Computed properties of ScBiS (P4/nmm)

This crystal was derived from ScAsS (P4/nmm) by replacing As by Bi.

We optimised the atoms and lattice with plane-wave r2SCAN in VASP, keeping the symmetry. For comparison we relaxed it with PBEsol (VASP), the machine-learned potential PET-OMat-S and LAK (VASP).

Computing times, on virtual CPUs of a shared AMD EPYC server
Method | k-points | One run
r2SCAN (VASP) | 11×11×5 | 3.6 min on 2 CPUs
PBEsol (VASP) | 11×11×5 | 2.5 min on 1 CPU
LAK (VASP) | 11×11×5 | 3.3 min on 2 CPUs
HSE06 (VASP) | 10×10×6 | 49 min on 16 CPUs
PET-OMat-S | n/a | under 1 s on 1 CPU
One run is the wall time to compute the 6-atom cell from scratch, at fixed geometry with those k-points, plus any analysis of its bands, orbitals and charges, which differs between methods. HSE06 (VASP) takes its exact exchange from every second k-point along each axis.

A machine-learned potential finds that this structure, once disturbed, distorts and gains at least 125 meV per atom. The formation energy's elemental references include the S8 molecule. The density of states is a broadened average over interpolated bands, and can be 20% or more from the value at the Fermi level itself. A review of the runs doubts the density of states, as the k-mesh, or the interpolation on it, may be too coarse.

The crystal is tetragonal (P4/nmm). Its primitive cell in POSCAR format:
ScBiS
1.0
4.1481 0 0
0 4.1481 0
0 0 8.2603
S Sc Bi
2 2 2
Direct
0.5 0 0.6224
0 0.5 0.3776
0.5 0 0.32
0 0.5 0.68
0 0 0
0.5 0.5 0

At 0 K, PBEsol finds it unstable, with imaginary vibration at the zone centre (down to 92i cm⁻¹).

Method | Formation energy (eV/atom) | Volume per atom (Å³) | Density of states at E_F (states/eV per atom) | Highest phonon at Γ (cm⁻¹)
r2SCAN | −1.047 | 23.69 | 0.09 | n/a
PBEsol | −0.950 | 22.92 | 0.12 | 309
PET-OMat-S | −0.877 | 24.01 | n/a | 298
LAK | −0.902 | 24.74 | 0.10 | n/a

It has no band gap in r2SCAN, and the states at the Fermi level are mainly Bi p and Sc d. It has none in HSE06 either. With 15×15×7 k-points in place of 11×11×5, r2SCAN gives a density of states at E_F of 0.13 states/eV per atom.